Relaxed structures: Ca2Ir2In

Films of Ca2Ir2In with (100) faces were cut to different thicknesses. Each has the bulk's composition, and bare surfaces. Indices refer to the conventional cell of the ordered crystal (P4/mbm). The in-plane lattice was held at the bulk's, and all atoms relaxed.

Ca2Ir2In (P4/mbm), relaxed in PBEsol:
{"group": "P4/mbm", "cell": {"a": 6.863, "c": 4.531}, "sites": [["Ca", "4g", 0.1724, 0.6724, 0], ["In", "2b", 0, 0, 0.5], ["Ir", "4h", 0.1273, 0.3727, 0.5]]}

The (100) surface of Ca2Ir2In (P4/mbm), 6.9 Å film, relaxed in r2SCAN:
10
Lattice="6.9183 0 0 0 4.5634 0 0 0 18.7995" pbc="T T F"
Ca 4.45 0 6.359
Ir 2.619 2.282 6.953
In 0.074 2.282 7.732
Ir 4.467 2.282 8.473
Ca 2.227 0 8.795
Ca 5.686 0 10.004
Ir 1.008 2.282 10.327
In 3.533 2.282 11.068
Ir 6.078 2.282 11.847
Ca 0.991 0 12.44

The (100) surface of Ca2Ir2In (P4/mbm), 6.9 Å film, relaxed in PBEsol:
10
Lattice="6.8632 0 0 0 4.5309 0 0 0 18.7995" pbc="T T F"
Ca 4.4 0 6.392
Ir 2.6 2.265 6.988
In 0.066 2.265 7.707
Ir 4.445 2.265 8.517
Ca 2.215 0 8.807
Ca 5.647 0 9.992
Ir 1.013 2.265 10.282
In 3.498 2.265 11.092
Ir 6.032 2.265 11.811
Ca 0.968 0 12.408

The (100) surface of Ca2Ir2In (P4/mbm), 10.3 Å film, relaxed in r2SCAN:
15
Lattice="6.9183 0 0 0 4.5634 0 0 0 22.2316" pbc="T T F"
Ca 4.399 0 6.352
Ir 2.597 2.282 6.984
In 0.016 2.282 7.677
Ir 4.438 2.282 8.536
Ca 2.192 0 8.76
Ca 5.705 0 9.914
Ir 0.897 2.282 10.269
In 3.459 2.282 11.116
Ir 6.021 2.282 11.962
Ca 1.213 0 12.317
Ca 4.726 0 13.472
Ir 2.48 2.282 13.696
In 6.902 2.282 14.555
Ir 4.321 2.282 15.248
Ca 2.519 0 15.88

The (100) surface of Ca2Ir2In (P4/mbm), 10.3 Å film, relaxed in PBEsol:
15
Lattice="6.8632 0 0 0 4.5309 0 0 0 22.2316" pbc="T T F"
Ca 4.362 0 6.405
Ir 2.581 2.265 7.028
In 0.02 2.265 7.67
Ir 4.428 2.265 8.572
Ca 2.18 0 8.791
Ca 5.67 0 9.929
Ir 0.887 2.265 10.256
In 3.432 2.265 11.116
Ir 5.976 2.265 11.975
Ca 1.193 0 12.303
Ca 4.683 0 13.441
Ir 2.435 2.265 13.659
In 6.843 2.265 14.561
Ir 4.282 2.265 15.203
Ca 2.502 0 15.827

The (100) surface of Ca2Ir2In (P4/mbm), 13.7 Å film, relaxed in r2SCAN:
20
Lattice="6.9183 0 0 0 4.5634 0 0 0 25.6637" pbc="T T F"
Ca 4.432 0 6.341
Ir 2.623 2.282 6.969
In 0.045 2.282 7.663
Ir 4.467 2.282 8.512
Ca 2.214 0 8.745
Ca 5.727 0 9.896
Ir 0.891 2.282 10.276
In 3.485 2.282 11.078
Ir 6.036 2.282 12.004
Ca 1.213 0 12.281
Ca 4.672 0 13.383
Ir 2.577 2.282 13.659
In 0.026 2.282 14.586
Ir 4.35 2.282 15.388
Ca 2.268 0 15.768
Ca 5.673 0 16.918
Ir 1.008 2.282 17.152
In 3.504 2.282 18.001
Ir 6.083 2.282 18.695
Ca 0.973 0 19.323

The (100) surface of Ca2Ir2In (P4/mbm), 13.7 Å film, relaxed in PBEsol:
20
Lattice="6.8632 0 0 0 4.5309 0 0 0 25.6637" pbc="T T F"
Ca 4.392 0 6.406
Ir 2.61 2.265 7.029
In 0.048 2.265 7.667
Ir 4.458 2.265 8.565
Ca 2.197 0 8.788
Ca 5.687 0 9.923
Ir 0.875 2.265 10.275
In 3.446 2.265 11.091
Ir 5.976 2.265 12.016
Ca 1.194 0 12.284
Ca 4.625 0 13.38
Ir 2.545 2.265 13.648
In 0.015 2.265 14.573
Ir 4.307 2.265 15.389
Ca 2.256 0 15.74
Ca 5.629 0 16.876
Ir 1.026 2.265 17.098
In 3.48 2.265 17.997
Ir 6.041 2.265 18.634
Ca 0.96 0 19.258
